Hexagonal WMo3C4 from first principles

WMo3C4 was built from WMo3N4 (P63mc; itself made from MoN by substitution) by replacing N by C.

Structure relaxed by r2SCAN in the program VASP. Relaxed separately: PBEsol (GPAW) and the machine-learned potential PET-OMat-S.

Computing times, on virtual CPUs of a shared server
Method | k-points | One run
r2SCAN (VASP) | 7×7×6 | not given
r2SCAN (GPAW) | 7×7×6 | 12 min on 8 CPUs
PBEsol (GPAW) | 7×7×6 | 4.7 min on 8 CPUs
LAK (VASP) | 7×7×6 | not given
PET-OMat-S | n/a | under 1 s on 1 CPU
One run is the wall time to compute the 16-atom cell from scratch, at fixed geometry with those k-points, plus any analysis of its bands, orbitals and charges, which differs between methods.

The density of states is a broadened average over interpolated bands, and can be 20% or more from the value at the Fermi level itself. The formation energy's elemental references include diamond-cubic C.

The crystal is hexagonal (P63/mmc). Its primitive cell in fractional coordinates:
a, b, c = 5.833, 5.833, 5.704 Å; α, β, γ = 90°, 90°, 120°
C 0.8342 0.1658 0.7409
C 0.6684 0.8342 0.2409
C 0.1658 0.3316 0.2409
C 0.8342 0.6684 0.7409
C 0.3316 0.1658 0.7409
C 0.1658 0.8342 0.2409
C 0.6667 0.3333 0.2409
C 0.3333 0.6667 0.7409
Mo 0.5 0.5 0.4909
Mo 0 0.5 0.9909
Mo 0.5 0 0.9909
Mo 0.5 0 0.4909
Mo 0 0.5 0.4909
Mo 0.5 0.5 0.9909
W 0 0 0.4909
W 0 0 0.9909

Formation energy (eV/atom): r2SCAN gives −0.021, PBEsol gives −0.064, PET-OMat-S gives −0.014
Volume per atom (Å³): r2SCAN gives 10.50, PBEsol gives 10.27, PET-OMat-S gives 10.54
Bulk modulus (GPa): PET-OMat-S gives 341
Density of states within 0.4 eV of E_F (states/eV per atom): r2SCAN gives 0.33, PBEsol gives 0.33

It has no band gap in r2SCAN, and the states at the Fermi level are mainly Mo d.

At 0 K, PET-OMat-S finds no imaginary vibration at the zone centre.